Crystal record: CaMgWMoO8 (I-4)

This crystal was built from Ca2WMoO8 (I-4; itself made from CaWO4 by substitution) by replacing 50% of the Ca by Mg in an ordered pattern.

Method
The geometry is from PBE (Quantum ESPRESSO, 50 Ry cutoff) under symmetry constraints. Single-point runs followed with the hybrid HSE06@PBE (GPAW). Values from the machine-learned potential PET-OMat-S follow a separate relaxation.

Computing times, on virtual CPUs of a shared server
Method | k-points | One run
PBE (Quantum ESPRESSO) | 5×5×5 | 2.8 min on 4 CPUs
r2SCAN (VASP) | 5×5×5 | not given
HSE06@PBE (GPAW) | 3×3×3 | not given
PET-OMat-S | n/a | under 1 s on 1 CPU
One run is the wall time to compute the 12-atom cell from scratch, at fixed geometry with those k-points, plus any analysis of its bands, orbitals and charges, which differs between methods.

A machine-learned potential finds that this structure, once disturbed, distorts and gains at least 11 meV per atom. Spin-orbit coupling is left out of the properties listed below, though the crystal holds W.

Structure
{"space_group": "I-4 (No. 82)", "abc_angstrom": [5.152, 5.152, 11.205], "angles": [90, 90, 90], "sites": [["O", "8g", 0.2468, 0.1515, 0.0885], ["O", "8g", 0.1667, 0.2499, 0.3336], ["Mg", "2d", 0.5, 0, 0.25], ["Ca", "2b", 0, 0, 0.5], ["Mo", "2a", 0, 0, 0], ["W", "2c", 0, 0.5, 0.25]]}

Ca has 8 O at 2.42 to 2.43 Å; Mg has 8 O at 2.34 to 2.36 Å; Mo has 4 O at 1.79 Å.

Properties
Property | Method and value
Band gap (eV) | PBE gives 3.16, HSE06@PBE gives 4.93
Formation energy (eV/atom) | PBE gives −2.418
Volume per atom (Å³) | PBE gives 12.39, PET-OMat-S gives 12.43
Harmonic-mean electron mass (m_e) | PBE gives 1.961

In PBE the gap is direct; the valence edge is mainly O p; the conduction edge is mainly Mo d and W d.

Stability
At 0 K, PET-OMat-S finds it unstable, with imaginary vibration at the zone centre (down to 35i cm⁻¹).